Relaxed structures: Mo2S3Se

One point defect at a time was put into Mo2S3Se: S vacancy (site 1 of 3); S vacancy (site 2 of 3); Mo vacancy (next to 3 S and 3 Se). The perfect cell has 24 atoms. Its lattice was held, and the atoms relaxed.

A neutral S vacancy (site 1 of 3) in Mo2S3Se (Pmn21), 24-atom cell, relaxed in PBE+D3(BJ) (VASP):
23
Lattice="-3.1795 0 -5.5005 3.1795 0 -5.5005 0 -12.2897 0" pbc="T T T"
Mo 0.002 -12.279 -10.067
S -0.013 -7.702 -10.102
S 0.03 -4.604 -10.115
S -1.59 -7.704 -7.361
S 1.59 -4.624 -7.357
Mo -1.59 -12.278 -7.317
Mo 1.59 -12.28 -7.317
S -1.59 -4.606 -7.322
S 0 -10.745 -6.399
Mo 0.02 -6.153 -6.448
Se 0 -1.721 -6.403
Mo -0.002 -12.279 -4.567
S 0.013 -7.702 -4.601
S -0.03 -4.604 -4.614
Se 1.59 -10.55 -3.653
Mo -1.59 -6.157 -3.664
Mo 1.59 -6.153 -3.686
S 1.59 -1.524 -3.65
Se -1.59 -10.545 -3.645
S -1.59 -1.526 -3.649
S 0 -10.745 -0.899
Mo -0.02 -6.153 -0.947
Se 0 -1.721 -0.902

A neutral S vacancy (site 2 of 3) in Mo2S3Se (Pmn21), 24-atom cell, relaxed in PBE+D3(BJ) (VASP):
23
Lattice="-3.1795 0 -5.5005 3.1795 0 -5.5005 0 -12.2897 0" pbc="T T T"
S 0 -7.702 -10.085
S 0 -4.589 -10.076
Mo 0 0 -10.084
S -1.588 -7.703 -7.324
S 1.588 -7.703 -7.324
S -1.59 -4.591 -7.335
S 1.59 -4.591 -7.335
Mo -1.557 -0.004 -7.319
Mo 1.557 -0.004 -7.319
Mo 0 -6.141 -6.413
Se 0 -1.731 -6.424
S 0 -7.7 -4.585
S 0 -4.588 -4.574
Mo 0 -0.002 -4.631
Se -1.596 -10.565 -3.676
Se 1.596 -10.565 -3.676
Mo -1.59 -6.15 -3.664
Mo 1.59 -6.15 -3.664
S -1.556 -1.52 -3.654
S 1.556 -1.52 -3.654
Se 0 -1.715 -0.955
S 0 -10.766 -0.911
Mo 0 -6.144 -0.913
